Monoclinic LiAgBi2I8 from first principles

LiAgBi2I8 was derived from AgBiI4 (Imma) by replacing 50% of the Ag by Li in an ordered pattern.

Method
The geometry is from r2SCAN (VASP, 520 eV cutoff) under symmetry constraints. Single-point runs followed with the hybrid HSE06@PBE (GPAW). Values from PBE (VASP) follow a separate relaxation.

Computing times, on virtual CPUs of a shared server
Method | k-points | One run
r2SCAN (VASP) | 4×4×4 | not given
r2SCAN (GPAW) | 4×4×4 | 11 min on 8 CPUs
PBE (VASP) | 4×4×4 | not given
MS2 (VASP) | 4×4×4 | not given
HSE06@PBE (GPAW) | 2×2×2 | 3.2 min on 4 CPUs
One run is the wall time to compute the 12-atom cell from scratch, at fixed geometry with those k-points, plus any analysis of its bands, orbitals and charges, which differs between methods.

Spin-orbit coupling is left out of the properties listed below, though the crystal holds Bi and I. The formation energy's elemental references include the I2 molecule.

Structure
data_LiAgBi2I8
_symmetry_space_group_name_H-M 'C2/m'
_symmetry_Int_Tables_number 12
_cell_length_a 15.087
_cell_length_b 8.84
_cell_length_c 8.648
_cell_angle_alpha 90
_cell_angle_beta 124.29
_cell_angle_gamma 90
loop_
_atom_site_label
_atom_site_fract_x
_atom_site_fract_y
_atom_site_fract_z
Li1 0 0 0
Ag1 0 0 0.5
I1 0.0038 0.2353 0.7551
I2 0.7394 0 0.244
I3 0.2512 0 0.2563
Bi1 0.25 0.25 0

Li has 6 I at 2.99 to 3.13 Å; Ag has 6 I at 3.01 to 3.25 Å; Bi has 6 I at 3.07 to 3.12 Å.

Properties
Property | Method and value
Band gap (eV) | r2SCAN gives 1.21, HSE06@PBE gives 1.89, PBE gives 0.91
Formation energy (eV/atom) | r2SCAN gives −0.777, PBE gives −0.669
Volume per atom (Å³) | r2SCAN gives 39.70, PBE gives 41.65
Harmonic-mean hole mass (m_e) | r2SCAN gives 1.10

In r2SCAN the gap is indirect; the valence edge is mainly I p and Ag d; the conduction edge is mainly Bi p.

Stability
At 0 K, the machine-learned potential PET-MAD-S 1.6+D3(BJ) finds no imaginary vibration at the zone centre.